Relaxed structures: In2SbAs

The amount of Zn in In2SbAs was varied, by putting it in place of one In atom in cells of 32, 16 and 8 atoms. In each cell the atoms and the lattice relaxed.

In2SbAs (P-4m2), relaxed in LAK (VASP):
{"group": "P-4m2", "cell": {"a": 4.566, "c": 6.461}, "sites": [["As", "1c", 0.5, 0.5, 0.5], ["In", "2g", 0, 0.5, 0.2667], ["Sb", "1a", 0, 0, 0]]}

Zn substituting for In in In2SbAs (P-4m2), 6.25% Zn, relaxed in r2SCAN (VASP):
{"group": "Fmm2", "cell": {"a": 17.799, "b": 17.801, "c": 12.626}, "sites": [["As", "8d", 0.1188, 0, 0.1321], ["As", "8d", 0.1257, 0, 0.6245], ["As", "16e", 0.1243, 0.2499, 0.1245], ["In", "4a", 0, 0, 0.741], ["In", "8b", 0.25, 0.25, 0.2411], ["In", "8c", 0, 0.2469, 0.2444], ["In", "8d", 0.2476, 0, 0.2401], ["In", "16e", 0.1225, 0.125, 0.5061], ["In", "16e", 0.1246, 0.1226, 0.0113], ["Sb", "8c", 0, 0.1163, 0.3676], ["Sb", "8c", 0, 0.1256, 0.8753], ["Sb", "16e", 0.2498, 0.1247, 0.8758], ["Zn", "4a", 0, 0, 0.2377]]}

Zn substituting for In in In2SbAs (P-4m2), 6.25% Zn, relaxed in PBEsol (VASP):
{"group": "Fmm2", "cell": {"a": 17.723, "b": 17.728, "c": 12.566}, "sites": [["As", "8d", 0.1185, 0, 0.1325], ["As", "8d", 0.1258, 0, 0.6244], ["As", "16e", 0.1242, 0.2499, 0.1246], ["In", "4a", 0, 0, 0.7409], ["In", "8b", 0.25, 0.25, 0.2409], ["In", "8c", 0, 0.2469, 0.2447], ["In", "8d", 0.2477, 0, 0.24], ["In", "16e", 0.1223, 0.1251, 0.5061], ["In", "16e", 0.1246, 0.1225, 0.0114], ["Sb", "8c", 0, 0.1158, 0.3672], ["Sb", "8c", 0, 0.1256, 0.8754], ["Sb", "16e", 0.2498, 0.1247, 0.8758], ["Zn", "4a", 0, 0, 0.2373]]}

Zn substituting for In in In2SbAs (P-4m2), 12.5% Zn, relaxed in r2SCAN (VASP):
16
Lattice="4.4229 4.4258 6.2858 -4.4229 4.4258 -6.2858 -4.4229 4.4258 6.2858" pbc="T T T"
As -2.211 2.3 -3.07
As -2.211 6.552 -3.07
Zn -2.211 4.426 -1.745
Sb -4.283 4.426 -0.084
Sb -0.14 4.426 -0.084
Sb -4.412 8.852 0.017
Sb -0.011 8.852 0.017
In 0.035 2.256 1.686
In -4.457 6.596 1.686
In 0.035 6.596 1.686
As -2.211 6.651 3.142
As -2.211 11.052 3.142
In -2.211 4.426 4.608
In 2.211 4.426 4.568
In -2.211 8.852 4.672
In -0.035 6.681 7.972

Zn substituting for In in In2SbAs (P-4m2), 12.5% Zn, relaxed in PBEsol (VASP):
16
Lattice="4.4002 4.4033 6.2561 -4.4002 4.4033 -6.2561 -4.4002 4.4033 6.2561" pbc="T T T"
As -2.2 2.291 -3.053
As -2.2 6.516 -3.053
Zn -2.2 4.403 -1.746
Sb -4.248 4.403 -0.089
Sb -0.153 4.403 -0.089
Sb -4.39 8.807 0.02
Sb -0.01 8.807 0.02
In 0.034 2.248 1.677
In -4.434 6.558 1.677
In 0.034 6.558 1.677
As -2.2 6.622 3.129
As -2.2 10.991 3.129
In 2.2 4.403 4.549
In -2.2 4.403 4.584
In -2.2 8.807 4.663
In -0.034 6.652 7.933

Zn substituting for In in In2SbAs (P-4m2), 25% Zn, relaxed in r2SCAN (VASP):
8
Lattice="-4.3129 4.3117 0 -4.3129 -4.3117 0 4.3129 0 6.4092" pbc="T T T"
In -4.313 -2.156 1.746
In -4.313 2.156 1.746
As -2.156 -2.249 3.277
As -2.156 2.249 3.277
Zn 2.156 0 4.618
In -2.156 0 4.702
Sb 0.145 0 6.34
Sb 4.168 0 6.34

Zn substituting for In in In2SbAs (P-4m2), 25% Zn, relaxed in PBEsol (VASP):
8
Lattice="-4.2867 4.2853 0 -4.2867 -4.2853 0 4.2867 0 6.3875" pbc="T T T"
In -4.287 -2.143 1.737
In -4.287 2.143 1.737
As -2.143 -2.236 3.269
As -2.143 2.236 3.269
Zn 2.143 0 4.598
In -2.143 0 4.696
Sb 0.156 0 6.316
Sb 4.131 0 6.316

Zn substituting for In in In2SbAs (P-4m2), 25% Zn, relaxed in PBE (GPAW):
8
Lattice="-4.3534 4.3826 0 -4.3534 -4.3826 0 4.3534 0 6.4248" pbc="T T T"
In -4.353 -2.191 1.737
In -4.353 2.191 1.737
As -2.177 -2.283 3.288
As -2.177 2.283 3.288
Zn 2.177 0 4.628
In -2.177 0 4.717
Sb 0.148 0 6.364
Sb 4.206 0 6.364

Zn substituting for In in In2SbAs (P-4m2), 25% Zn, relaxed in LAK (VASP):
8
Lattice="-4.3979 4.3992 0 -4.3979 -4.3992 0 4.3979 0 6.538" pbc="T T T"
In -4.398 -2.2 1.784
In -4.398 2.2 1.784
As -2.199 -2.292 3.339
As -2.199 2.292 3.339
Zn 2.199 0 4.714
In -2.199 0 4.79
Sb 0.143 0 6.47
Sb 4.255 0 6.47
